Relaxed structures: Pd2Ge

Biaxial strain was applied to Pd2Ge in the (0001) plane. Positive strain is tensile. The atoms and the rest of the lattice relaxed, so that the only stress is the imposed one.

Pd2Ge (P-62m), relaxed in SOGGA11 (VASP):
{"group": "P-62m", "cell": {"a": 6.741, "c": 3.559}, "sites": [["Ge", "1a", 0, 0, 0], ["Ge", "2d", "1/3", "2/3", 0.5], ["Pd", "3f", 0, 0.608, 0], ["Pd", "3g", 0, 0.2683, 0.5]]}

Pd2Ge (P-62m), relaxed in HISS (our DFT code):
{"group": "P-62m", "cell": {"a": 6.654, "c": 3.467}, "sites": [["Ge", "1a", 0, 0, 0], ["Ge", "2d", "1/3", "2/3", 0.5], ["Pd", "3f", 0, 0.6055, 0], ["Pd", "3g", 0, 0.2661, 0.5]]}

Pd2Ge (P-62m), +1% biaxial strain in the (0001) plane, relaxed in r2SCAN (our DFT code):
{"group": "P-62m", "cell": {"a": 6.749, "c": 3.444}, "sites": [["Ge", "1a", 0, 0, 0], ["Ge", "2d", "1/3", "2/3", 0.5], ["Pd", "3f", 0, 0.6088, 0], ["Pd", "3g", 0, 0.2695, 0.5]]}

Pd2Ge (P-62m), +1% biaxial strain in the (0001) plane, relaxed in PBEsol (our DFT code):
{"group": "P-62m", "cell": {"a": 6.738, "c": 3.376}, "sites": [["Ge", "1a", 0, 0, 0], ["Ge", "2d", "1/3", "2/3", 0.5], ["Pd", "3f", 0, 0.6104, 0], ["Pd", "3g", 0, 0.2714, 0.5]]}

Pd2Ge (P-62m), +1% biaxial strain in the (0001) plane, relaxed in SOGGA11 (VASP):
{"group": "P-62m", "cell": {"a": 6.808, "c": 3.503}, "sites": [["Ge", "1a", 0, 0, 0], ["Ge", "2d", "1/3", "2/3", 0.5], ["Pd", "3f", 0, 0.6098, 0], ["Pd", "3g", 0, 0.2707, 0.5]]}

Pd2Ge (P-62m), +1% biaxial strain in the (0001) plane, relaxed in r2SCAN+SOC (our DFT code):
{"group": "P-62m", "cell": {"a": 6.747, "c": 3.445}, "sites": [["Ge", "1a", 0, 0, 0], ["Ge", "2d", "1/3", "2/3", 0.5], ["Pd", "3f", 0, 0.6088, 0], ["Pd", "3g", 0, 0.2694, 0.5]]}

Pd2Ge (P-62m), +1% biaxial strain in the (0001) plane, relaxed in HISS (our DFT code):
{"group": "P-62m", "cell": {"a": 6.719, "c": 3.416}, "sites": [["Ge", "1a", 0, 0, 0], ["Ge", "2d", "1/3", "2/3", 0.5], ["Pd", "3f", 0, 0.607, 0], ["Pd", "3g", 0, 0.2679, 0.5]]}

Pd2Ge (P-62m), +2% biaxial strain in the (0001) plane, relaxed in r2SCAN (our DFT code):
{"group": "P-62m", "cell": {"a": 6.816, "c": 3.379}, "sites": [["Ge", "1a", 0, 0, 0], ["Ge", "2d", "1/3", "2/3", 0.5], ["Pd", "3f", 0, 0.6112, 0], ["Pd", "3g", 0, 0.2725, 0.5]]}

Pd2Ge (P-62m), +2% biaxial strain in the (0001) plane, relaxed in PBEsol (our DFT code):
{"group": "P-62m", "cell": {"a": 6.804, "c": 3.301}, "sites": [["Ge", "1a", 0, 0, 0], ["Ge", "2d", "1/3", "2/3", 0.5], ["Pd", "3f", 0, 0.6134, 0], ["Pd", "3g", 0, 0.2751, 0.5]]}

Pd2Ge (P-62m), +2% biaxial strain in the (0001) plane, relaxed in SOGGA11 (VASP):
{"group": "P-62m", "cell": {"a": 6.876, "c": 3.445}, "sites": [["Ge", "1a", 0, 0, 0], ["Ge", "2d", "1/3", "2/3", 0.5], ["Pd", "3f", 0, 0.6119, 0], ["Pd", "3g", 0, 0.2734, 0.5]]}

Pd2Ge (P-62m), +2% biaxial strain in the (0001) plane, relaxed in r2SCAN+SOC (our DFT code):
{"group": "P-62m", "cell": {"a": 6.814, "c": 3.38}, "sites": [["Ge", "1a", 0, 0, 0], ["Ge", "2d", "1/3", "2/3", 0.5], ["Pd", "3f", 0, 0.6111, 0], ["Pd", "3g", 0, 0.2725, 0.5]]}

Pd2Ge (P-62m), +2% biaxial strain in the (0001) plane, relaxed in HISS (our DFT code):
{"group": "P-62m", "cell": {"a": 6.785, "c": 3.345}, "sites": [["Ge", "1a", 0, 0, 0], ["Ge", "2d", "1/3", "2/3", 0.5], ["Pd", "3f", 0, 0.6092, 0], ["Pd", "3g", 0, 0.2707, 0.5]]}

Pd2Ge (P-62m), +3% biaxial strain in the (0001) plane, relaxed in r2SCAN (our DFT code):
{"group": "P-62m", "cell": {"a": 6.883, "c": 3.308}, "sites": [["Ge", "1a", 0, 0, 0], ["Ge", "2d", "1/3", "2/3", 0.5], ["Pd", "3f", 0, 0.6138, 0], ["Pd", "3g", 0, 0.2757, 0.5]]}

Pd2Ge (P-62m), +3% biaxial strain in the (0001) plane, relaxed in PBEsol (our DFT code):
{"group": "P-62m", "cell": {"a": 6.871, "c": 3.24}, "sites": [["Ge", "1a", 0, 0, 0], ["Ge", "2d", "1/3", "2/3", 0.5], ["Pd", "3f", 0, 0.616, 0], ["Pd", "3g", 0, 0.2784, 0.5]]}

Pd2Ge (P-62m), +3% biaxial strain in the (0001) plane, relaxed in SOGGA11 (VASP):
{"group": "P-62m", "cell": {"a": 6.943, "c": 3.374}, "sites": [["Ge", "1a", 0, 0, 0], ["Ge", "2d", "1/3", "2/3", 0.5], ["Pd", "3f", 0, 0.6144, 0], ["Pd", "3g", 0, 0.2766, 0.5]]}

Pd2Ge (P-62m), +3% biaxial strain in the (0001) plane, relaxed in r2SCAN+SOC (our DFT code):
{"group": "P-62m", "cell": {"a": 6.881, "c": 3.31}, "sites": [["Ge", "1a", 0, 0, 0], ["Ge", "2d", "1/3", "2/3", 0.5], ["Pd", "3f", 0, 0.6137, 0], ["Pd", "3g", 0, 0.2757, 0.5]]}

Pd2Ge (P-62m), +3% biaxial strain in the (0001) plane, relaxed in HISS (our DFT code):
{"group": "P-62m", "cell": {"a": 6.852, "c": 3.288}, "sites": [["Ge", "1a", 0, 0, 0], ["Ge", "2d", "1/3", "2/3", 0.5], ["Pd", "3f", 0, 0.6112, 0], ["Pd", "3g", 0, 0.2731, 0.5]]}

Pd2Ge (P-62m), +3% biaxial strain in the (0001) plane, relaxed in HSE06 (our DFT code):
{"group": "P-62m", "cell": {"a": 6.877, "c": 3.291}, "sites": [["Ge", "1a", 0, 0, 0], ["Ge", "2d", "1/3", "2/3", 0.5], ["Pd", "3f", 0, 0.6127, 0], ["Pd", "3g", 0, 0.2746, 0.5]]}

Pd2Ge (P-62m), +3% biaxial strain in the (0001) plane, other dimensions held, relaxed in r2SCAN (our DFT code):
{"group": "P-62m", "cell": {"a": 6.883, "c": 3.5}, "sites": [["Ge", "1a", 0, 0, 0], ["Ge", "2d", "1/3", "2/3", 0.5], ["Pd", "3f", 0, 0.611, 0], ["Pd", "3g", 0, 0.271, 0.5]]}

Pd2Ge (P-62m), +3% biaxial strain in the (0001) plane, other dimensions held, relaxed in PBEsol (our DFT code):
{"group": "P-62m", "cell": {"a": 6.871, "c": 3.438}, "sites": [["Ge", "1a", 0, 0, 0], ["Ge", "2d", "1/3", "2/3", 0.5], ["Pd", "3f", 0, 0.6124, 0], ["Pd", "3g", 0, 0.2726, 0.5]]}

Pd2Ge (P-62m), +3% biaxial strain in the (0001) plane, other dimensions held, relaxed in SOGGA11 (VASP):
{"group": "P-62m", "cell": {"a": 6.943, "c": 3.559}, "sites": [["Ge", "1a", 0, 0, 0], ["Ge", "2d", "1/3", "2/3", 0.5], ["Pd", "3f", 0, 0.6123, 0], ["Pd", "3g", 0, 0.2725, 0.5]]}

Pd2Ge (P-62m), +3% biaxial strain in the (0001) plane, other dimensions held, relaxed in r2SCAN+SOC (our DFT code):
{"group": "P-62m", "cell": {"a": 6.881, "c": 3.502}, "sites": [["Ge", "1a", 0, 0, 0], ["Ge", "2d", "1/3", "2/3", 0.5], ["Pd", "3f", 0, 0.611, 0], ["Pd", "3g", 0, 0.2709, 0.5]]}

Pd2Ge (P-62m), +3% biaxial strain in the (0001) plane, other dimensions held, relaxed in HISS (our DFT code):
{"group": "P-62m", "cell": {"a": 6.852, "c": 3.468}, "sites": [["Ge", "1a", 0, 0, 0], ["Ge", "2d", "1/3", "2/3", 0.5], ["Pd", "3f", 0, 0.6084, 0], ["Pd", "3g", 0, 0.2687, 0.5]]}
